HfTi5Ga4 (P4/m)

This crystal was derived from Hf3Si2 (P4/mbm) by replacing 83.3% of the Hf by Ti in an ordered pattern, then replacing Si by Ga.

VASP relaxed the cell in r2SCAN, with PBE PAW potentials (Ti_sv, Ga_d, Hf_pv), a 500 eV cutoff, Gaussian smearing of 0.1 eV. That geometry also served for LDA (VASP). A copy was also relaxed with PBEsol (Quantum ESPRESSO) and the machine-learned potential PET-OMat-S.

Computing times, on virtual CPUs of a shared Intel Xeon server
Method | k-points | One run
r2SCAN (VASP) | 5×5×9 | not given
PBEsol (Quantum ESPRESSO) | 5×5×9 | 4 min on 8 CPUs
LDA (VASP) | 5×5×9 | not given
SCAN (GPAW) | 5×5×9 | not given
mBEEF (VASP) | 5×5×9 | not given
PET-OMat-S | n/a | under 1 s on 1 CPU
One run is the wall time to compute the 10-atom cell from scratch, at fixed geometry with those k-points, plus any analysis of its bands, orbitals and charges, which differs between methods.

The density of states is a broadened average over interpolated bands, and can be 20% or more from the value at the Fermi level itself.

data_HfTi5Ga4
_symmetry_space_group_name_H-M 'P4/m'
_symmetry_Int_Tables_number 83
_cell_length_a 7.135
_cell_length_b 7.135
_cell_length_c 3.282
_cell_angle_alpha 90
_cell_angle_beta 90
_cell_angle_gamma 90
loop_
_atom_site_label
_atom_site_fract_x
_atom_site_fract_y
_atom_site_fract_z
Ga1 0.1227 0.3735 0
Ti1 0 0 0
Hf1 0.5 0.5 0
Ti2 0.3216 0.1735 0.5

At 0 K, PET-OMat-S finds it unstable, with imaginary vibration in a supercell of 40 atoms (down to 44i cm⁻¹).

Formation energy (eV/atom): r2SCAN gives −0.465, PBEsol gives −0.446, PET-OMat-S gives −0.409
Volume per atom (Å³): r2SCAN gives 16.71, PBEsol gives 16.34, PET-OMat-S gives 16.99
Bulk modulus (GPa): PET-OMat-S gives 116
Density of states at E_F (states/eV per atom): r2SCAN gives 1.02, PBEsol gives 1.07, LDA gives 1.14

It has no band gap in r2SCAN, and the states at the Fermi level are mainly Ti d.